Relaxed structures: CsB2C6

A uniaxial stress strained CsB2C6 along [010]. Positive strain is tensile. Indices refer to the conventional cell of the ordered crystal (Amm2). The atoms and the rest of the lattice relaxed, so that the only stress is the imposed one.

CsB2C6 (Amm2), -1.6% uniaxial strain along [010], relaxed in PBE (GPAW):
{"group": "Amm2", "cell": {"a": 6.096, "b": 5.018, "c": 9.111}, "sites": [["B", "4d", 0, 0.2495, 0.4151], ["C", "2a", 0, 0, 0.1647], ["C", "2a", 0, 0, 0.3204], ["C", "2a", 0, 0, 0.6647], ["C", "2a", 0, 0, 0.8206], ["C", "4d", 0, 0.2498, 0.5836], ["Cs", "2b", 0.5, 0, 0.0323]]}

CsB2C6 (Amm2), -0.8% uniaxial strain along [010], relaxed in PBE (GPAW):
{"group": "Amm2", "cell": {"a": 6.097, "b": 5.059, "c": 9.081}, "sites": [["B", "4d", 0, 0.2495, 0.4144], ["C", "2a", 0, 0, 0.1649], ["C", "2a", 0, 0, 0.3212], ["C", "2a", 0, 0, 0.6648], ["C", "2a", 0, 0, 0.8215], ["C", "4d", 0, 0.2498, 0.5837], ["Cs", "2b", 0.5, 0, 0.0313]]}

CsB2C6 (Amm2), +0.8% uniaxial strain along [010], relaxed in PBE (GPAW):
{"group": "Amm2", "cell": {"a": 6.102, "b": 5.141, "c": 9.026}, "sites": [["B", "4d", 0, 0.2496, 0.4134], ["C", "2a", 0, 0, 0.1651], ["C", "2a", 0, 0, 0.3224], ["C", "2a", 0, 0, 0.665], ["C", "2a", 0, 0, 0.8226], ["C", "4d", 0, 0.2498, 0.5838], ["Cs", "2b", 0.5, 0, 0.0305]]}

CsB2C6 (Amm2), +1.6% uniaxial strain along [010], relaxed in PBE (GPAW):
{"group": "Amm2", "cell": {"a": 6.104, "b": 5.182, "c": 9.006}, "sites": [["B", "4d", 0, 0.2496, 0.413], ["C", "2a", 0, 0, 0.1652], ["C", "2a", 0, 0, 0.323], ["C", "2a", 0, 0, 0.665], ["C", "2a", 0, 0, 0.8231], ["C", "4d", 0, 0.2498, 0.5839], ["Cs", "2b", 0.5, 0, 0.0298]]}

CsB2C6 (Amm2), +1.6% uniaxial strain along [010], other dimensions held, relaxed in PBE (GPAW):
{"group": "Amm2", "cell": {"a": 6.099, "b": 5.182, "c": 9.052}, "sites": [["B", "4d", 0, 0.2496, 0.4132], ["C", "2a", 0, 0, 0.1653], ["C", "2a", 0, 0, 0.3228], ["C", "2a", 0, 0, 0.6652], ["C", "2a", 0, 0, 0.823], ["C", "4d", 0, 0.2498, 0.584], ["Cs", "2b", 0.5, 0, 0.0294]]}
